Relaxed structures: CuTiSn

In CuTiSn, every Ti atom was replaced by Sc or Y. Each began in the structure of CuTiSn, and the atoms and the lattice relaxed within its symmetry.

CuTiSn (P63mc), relaxed in r2SCAN-L (VASP):
{"group": "P6_3mc", "cell": {"a": 4.394, "c": 6.099}, "sites": [["Cu", "2b", "1/3", "2/3", 0.2069], ["Sn", "2b", "1/3", "2/3", 0.7615], ["Ti", "2a", 0, 0, 0.0055]]}

CuTiSn (P63mc), relaxed in HSE06 (our DFT code):
{"group": "P6_3mc", "cell": {"a": 4.396, "c": 5.979}, "sites": [["Cu", "2b", "1/3", "2/3", 0.2206], ["Sn", "2b", "1/3", "2/3", 0.754], ["Ti", "2a", 0, 0, 0.4994]]}

CuTiSn (P63mc), relaxed in LDA (SIESTA):
{"group": "P6_3mc", "cell": {"a": 4.342, "c": 5.824}, "sites": [["Cu", "2b", "1/3", "2/3", 0.2338], ["Sn", "2b", "1/3", "2/3", 0.7461], ["Ti", "2a", 0, 0, 0.494]]}

CuScSn (P63mc), relaxed in LDA (SIESTA):
{"group": "P6_3mc", "cell": {"a": 4.311, "c": 6.687}, "sites": [["Cu", "2b", "1/3", "2/3", 0.1832], ["Sc", "2a", 0, 0, 0.0102], ["Sn", "2b", "1/3", "2/3", 0.7805]]}

CuYSn (P63mc), relaxed in LDA (SIESTA):
{"group": "P6_3mc", "cell": {"a": 4.432, "c": 7.098}, "sites": [["Cu", "2b", "1/3", "2/3", 0.1872], ["Sn", "2b", "1/3", "2/3", 0.7785], ["Y", "2a", 0, 0, 0.0082]]}

CuScSn (P63mc), held on the lattice of CuTiSn, relaxed in r2SCAN (our DFT code):
{"group": "P6_3mc", "cell": {"a": 4.369, "c": 6.09}, "sites": [["Cu", "2b", "1/3", "2/3", 0.2005], ["Sc", "2a", 0, 0, 0.0038], ["Sn", "2b", "1/3", "2/3", 0.7695]]}

CuScSn (P63mc), held on the lattice of CuTiSn, relaxed in PBEsol (our DFT code):
{"group": "P6_3mc", "cell": {"a": 4.354, "c": 5.979}, "sites": [["Cu", "2b", "1/3", "2/3", 0.2084], ["Sc", "2a", 0, 0, 0.0012], ["Sn", "2b", "1/3", "2/3", 0.7642]]}

CuScSn (P63mc), held on the lattice of CuTiSn, relaxed in r2SCAN-L (VASP):
{"group": "P6_3mc", "cell": {"a": 4.393, "c": 6.102}, "sites": [["Cu", "2b", "1/3", "2/3", 0.2005], ["Sc", "2a", 0, 0, 0.0041], ["Sn", "2b", "1/3", "2/3", 0.7692]]}

CuScSn (P63mc), held on the lattice of CuTiSn, relaxed in HSE06 (our DFT code):
{"group": "P6_3mc", "cell": {"a": 4.397, "c": 5.975}, "sites": [["Cu", "2b", "1/3", "2/3", 0.2076], ["Sc", "2a", 0, 0, 0.0011], ["Sn", "2b", "1/3", "2/3", 0.7652]]}

CuScSn (P63mc), held on the lattice of CuTiSn, relaxed in LDA (SIESTA):
{"group": "P6_3mc", "cell": {"a": 4.342, "c": 5.825}, "sites": [["Cu", "2b", "1/3", "2/3", 0.2201], ["Sc", "2a", 0, 0, 0.4975], ["Sn", "2b", "1/3", "2/3", 0.7563]]}
